Relaxed structures: Hf4ZrN4

In Hf4ZrN4, one Hf atom in 16 was replaced by Na, Ti or W. All runs used one cell of 36 atoms, in which the atoms and the lattice relaxed.

Na substituting for Hf in Hf4ZrN4 (I4/m), 1 in 16, relaxed in r2SCAN:
36
Lattice="-7.2284 0.009 -4.5019 0.009 -7.1945 4.5019 -7.2284 0.009 4.5019" pbc="T T T"
Zr -7.234 0.001 -4.476
Hf -8.001 -2.211 -2.251
Hf -5.067 -0.734 -2.251
N -6.495 -4.976 0
Hf -8.605 -4.35 0.048
Hf -5.866 -2.811 0.011
N -7.948 -2.187 -0.043
Hf -10.054 -1.385 0.029
Hf -2.825 -1.394 -0.029
N -12.236 -0.716 -0.008
N -5.008 -0.725 0.008
Zr -7.234 0.001 -0.026
Hf -9.442 -6.456 2.251
N -11.548 -5.787 2.251
N -4.332 -5.784 2.251
Hf -6.463 -4.938 2.251
N -8.646 -4.376 2.251
N -1.379 -4.323 2.251
Zr -10.818 -3.571 2.251
Zr -3.567 -3.607 2.251
N -13.051 -2.858 2.251
N -5.733 -2.873 2.251
Na -7.97 -2.11 2.251
N -2.88 -1.423 2.251
N -10.186 -1.339 2.251
Hf -4.973 -0.783 2.251
N -9.438 -6.46 4.51
N -2.21 -6.469 4.493
Hf -11.614 -5.803 4.496
Hf -4.386 -5.812 4.507
N -6.495 -4.976 4.502
Hf -8.605 -4.35 4.454
Hf -5.866 -2.811 4.491
N -7.948 -2.187 4.544
Hf -9.48 -6.419 6.753
Hf -6.467 -4.981 6.753

Na substituting for Hf in Hf4ZrN4 (I4/m), 1 in 16, relaxed in PBEsol:
36
Lattice="-7.1741 0.0075 -4.4908 0.0075 -7.1391 4.4908 -7.1741 0.0075 4.4908" pbc="T T T"
Zr -7.181 -0.001 -4.477
Hf -7.946 -2.203 -2.245
Hf -5.017 -0.739 -2.245
N -6.448 -4.952 0.002
Hf -8.534 -4.325 0.044
Hf -5.825 -2.788 0.011
N -7.889 -2.164 -0.039
Hf -9.979 -1.368 0.023
Hf -2.805 -1.375 -0.023
N -12.158 -0.71 -0.006
N -4.984 -0.717 0.006
Zr -7.181 -0.001 -0.014
Hf -9.384 -6.4 2.245
N -11.462 -5.735 2.245
N -4.306 -5.736 2.245
Hf -6.41 -4.895 2.245
N -8.588 -4.335 2.245
N -1.378 -4.288 2.245
Zr -3.542 -3.582 2.245
Zr -10.739 -3.546 2.245
N -5.69 -2.857 2.245
N -12.945 -2.835 2.245
Na -7.908 -2.088 2.245
N -2.855 -1.42 2.245
N -10.109 -1.348 2.245
Hf -4.93 -0.784 2.245
Hf -8.534 -4.325 4.447
N -9.358 -6.413 4.496
N -2.184 -6.42 4.485
Hf -11.531 -5.766 4.487
Hf -4.357 -5.773 4.494
N -6.448 -4.952 4.488
Hf -5.825 -2.788 4.48
N -7.889 -2.164 4.53
Hf -9.414 -6.369 6.736
Hf -6.41 -4.935 6.736

Ti substituting for Hf in Hf4ZrN4 (I4/m), 1 in 16, relaxed in r2SCAN:
36
Lattice="-7.1807 -0.005 -4.49 -0.005 -7.1886 4.49 -7.1807 -0.005 4.49" pbc="T T T"
Hf -7.95 -2.207 -2.245
Hf -4.977 -0.771 -2.245
N -6.464 -4.986 0.001
Hf -8.564 -4.354 0.011
Hf -5.816 -2.824 0.016
N -7.903 -2.202 0.034
Hf -9.992 -1.4 0.019
Hf -2.811 -1.395 -0.019
N -12.16 -0.736 -0.005
N -4.98 -0.731 0.005
Zr -7.184 -0.012 0.025
Hf -9.387 -6.429 2.245
N -11.494 -5.801 2.245
N -4.314 -5.8 2.245
Hf -6.424 -4.969 2.245
N -8.57 -4.318 2.245
N -1.393 -4.314 2.245
Zr -10.758 -3.594 2.245
Zr -3.589 -3.592 2.245
N -12.973 -2.873 2.245
N -5.824 -2.861 2.245
Ti -7.967 -2.291 2.245
N -10.021 -1.398 2.245
N -2.87 -1.385 2.245
Hf -4.979 -0.773 2.245
N -9.382 -6.476 4.499
N -2.202 -6.471 4.481
Hf -11.542 -5.818 4.49
Hf -4.361 -5.813 4.49
N -6.464 -4.986 4.489
Hf -8.564 -4.354 4.479
Hf -5.816 -2.824 4.474
N -7.903 -2.202 4.456
Zr -7.184 -0.012 4.465
Hf -9.389 -6.436 6.735
Hf -6.415 -4.978 6.735

Ti substituting for Hf in Hf4ZrN4 (I4/m), 1 in 16, relaxed in PBEsol:
36
Lattice="-7.1254 -0.0056 -4.4777 -0.0057 -7.1347 4.4777 -7.1254 -0.0056 4.4777" pbc="T T T"
Hf -7.893 -2.2 -2.239
Hf -4.924 -0.773 -2.239
N -6.414 -4.96 0.001
Hf -8.492 -4.329 0.01
Hf -5.777 -2.799 0.015
N -7.844 -2.178 0.038
Hf -9.911 -1.381 0.016
Hf -2.786 -1.375 -0.016
N -12.077 -0.732 -0.004
N -4.952 -0.726 0.004
Zr -7.128 -0.012 0.022
Hf -9.324 -6.375 2.239
N -11.407 -5.748 2.239
N -4.281 -5.746 2.239
Hf -6.37 -4.925 2.239
N -8.514 -4.281 2.239
N -1.395 -4.281 2.239
Zr -10.676 -3.568 2.239
Zr -3.566 -3.565 2.239
N -12.862 -2.854 2.239
N -5.776 -2.838 2.239
Ti -7.916 -2.284 2.239
N -9.935 -1.405 2.239
N -2.848 -1.386 2.239
Hf -4.935 -0.772 2.239
N -7.844 -2.178 4.44
N -9.301 -6.426 4.485
N -2.175 -6.421 4.471
Hf -11.458 -5.783 4.478
Hf -4.333 -5.777 4.477
N -6.414 -4.96 4.477
Hf -8.492 -4.329 4.468
Hf -5.777 -2.799 4.463
Zr -7.128 -0.012 4.456
Hf -9.323 -6.383 6.717
Hf -6.362 -4.932 6.717

W substituting for Hf in Hf4ZrN4 (I4/m), 1 in 16, relaxed in r2SCAN:
36
Lattice="-7.1656 -0.0062 -4.4994 -0.0062 -7.1765 4.4994 -7.1656 -0.0062 4.4994" pbc="T T T"
Hf -7.925 -2.19 -2.25
Hf -4.976 -0.754 -2.25
N -6.454 -4.977 0.009
Hf -8.553 -4.368 0.013
Hf -5.81 -2.824 0.004
N -7.898 -2.223 0.004
Hf -9.967 -1.388 0.017
Hf -2.801 -1.382 -0.017
N -12.124 -0.751 -0.008
N -4.958 -0.745 0.008
Zr -7.171 -0.033 0.039
Hf -9.385 -6.452 2.25
N -11.473 -5.789 2.25
N -4.298 -5.786 2.25
Hf -6.436 -4.988 2.25
N -8.549 -4.309 2.25
N -1.4 -4.292 2.25
Zr -10.718 -3.594 2.25
Zr -3.587 -3.596 2.25
N -12.934 -2.861 2.25
N -5.769 -2.884 2.25
W -7.844 -2.097 2.25
N -10.029 -1.409 2.25
N -2.887 -1.398 2.25
Hf -5.031 -0.753 2.25
N -9.366 -6.46 4.503
N -2.2 -6.454 4.496
Hf -11.527 -5.805 4.498
Hf -4.361 -5.799 4.501
N -6.454 -4.977 4.49
Hf -8.553 -4.368 4.487
Hf -5.81 -2.824 4.496
N -7.898 -2.223 4.495
Zr -7.171 -0.033 4.46
Hf -9.334 -6.469 6.749
Hf -6.417 -4.966 6.749

W substituting for Hf in Hf4ZrN4 (I4/m), 1 in 16, relaxed in PBEsol:
36
Lattice="-7.111 -0.0092 -4.4851 -0.0092 -7.1269 4.4851 -7.111 -0.0092 4.4851" pbc="T T T"
Hf -7.878 -2.194 -2.243
Hf -4.916 -0.766 -2.243
N -6.406 -4.959 0.006
Hf -8.483 -4.329 0.013
Hf -5.762 -2.806 0.001
N -7.833 -2.188 0.011
Hf -9.898 -1.377 0.012
Hf -2.787 -1.368 -0.012
N -12.051 -0.745 -0.006
N -4.94 -0.735 0.006
Zr -7.114 -0.031 0.036
Hf -9.32 -6.392 2.243
N -11.39 -5.743 2.243
N -4.271 -5.738 2.243
Hf -6.372 -4.934 2.243
N -8.499 -4.309 2.243
N -1.401 -4.27 2.243
Zr -10.637 -3.568 2.243
Zr -3.567 -3.564 2.243
N -5.738 -2.851 2.243
N -12.831 -2.848 2.243
W -7.84 -2.196 2.243
N -9.926 -1.408 2.243
N -2.86 -1.388 2.243
Hf -4.967 -0.76 2.243
Zr -7.114 -0.031 4.449
N -9.282 -6.418 4.488
N -2.171 -6.409 4.482
Hf -11.441 -5.778 4.485
Hf -4.33 -5.769 4.485
N -6.406 -4.959 4.479
Hf -8.483 -4.329 4.472
Hf -5.762 -2.806 4.484
N -7.833 -2.188 4.474
Hf -9.284 -6.407 6.728
Hf -6.361 -4.927 6.728
